Rh2ZnGe (P4/mmm)

Rh2ZnGe was built from Rh2ZnAl (P4/mmm) by replacing Al by Ge.

How was it computed?
We optimised the atoms and lattice with plane-wave r2SCAN in our DFT code, keeping the symmetry. For comparison we relaxed it with the hybrid HSE06 (our DFT code).

Computing times, on virtual CPUs of a shared AMD EPYC server
Method | k-points | One run
r2SCAN (our DFT code) | 12×12×6 | 31 s on 1 CPU
SCAN (VASP) | 12×12×6 | not given
MS-PBEl (VASP) | 12×12×6 | not given
HSE06 (our DFT code) | 10×10×5 | 43 s on 2 CPUs
One run is the wall time to compute the 4-atom cell from scratch, at fixed geometry with those k-points, plus any analysis of its bands, orbitals and charges, which differs between methods.

The plasma energy is the unscreened one, from the bands' slopes on the Fermi surface, which was sampled on a fine grid of its own, and not on the k-mesh. It is not the plasmon's energy, which is shifted by transitions between bands. Among metals that have been measured, Drude fits to optical data mostly come within 10% of such values for simple and noble metals. They are up to about 40% lower for transition metals and their compounds, and lower still for strongly correlated ones. The mean over directions is a root mean square. The resistivity is only the part that phonons cause in a perfect, ordered crystal, by the Boltzmann equation with harmonic phonons and no thermal expansion. In tests, half of 74 compounds measured 1.1 to 2 times r2SCAN's value, or 1.2 to 2.1 times PBEsol's, in part from their defects. A quarter measured more, carbides often several times as much, and a few about a third less than was computed. The mean over directions is the inverse of the mean conductivity, and is near a polycrystal's value. HSE06 tends to make a metal's bands too wide and its moments too large, so a GGA is often nearer to measurement.

Where are the atoms?
data_Rh2ZnGe
_symmetry_space_group_name_H-M 'P4/mmm'
_symmetry_Int_Tables_number 123
_cell_length_a 3.004
_cell_length_b 3.004
_cell_length_c 6.014
_cell_angle_alpha 90
_cell_angle_beta 90
_cell_angle_gamma 90
loop_
_atom_site_label
_atom_site_fract_x
_atom_site_fract_y
_atom_site_fract_z
Ge1 0.5 0.5 0.5
Zn1 0.5 0.5 0
Rh1 0 0 0.2602

What does the calculation predict?
Property | r2SCAN | HSE06
Formation energy (eV/atom) | −0.489 | −0.672
Volume per atom (Å³) | 13.57 | 13.54
Resistivity from phonons at 300 K (mean over directions), in μΩ cm | 18.1 | n/a
Drude plasma energy (mean over directions), in eV | 4.86 | n/a

It has no band gap in r2SCAN, and the states at the Fermi level are mainly Rh d. It has none in HSE06 either.

What is known of its stability?
At 0 K, r2SCAN finds no imaginary vibration in a supercell of 128 atoms.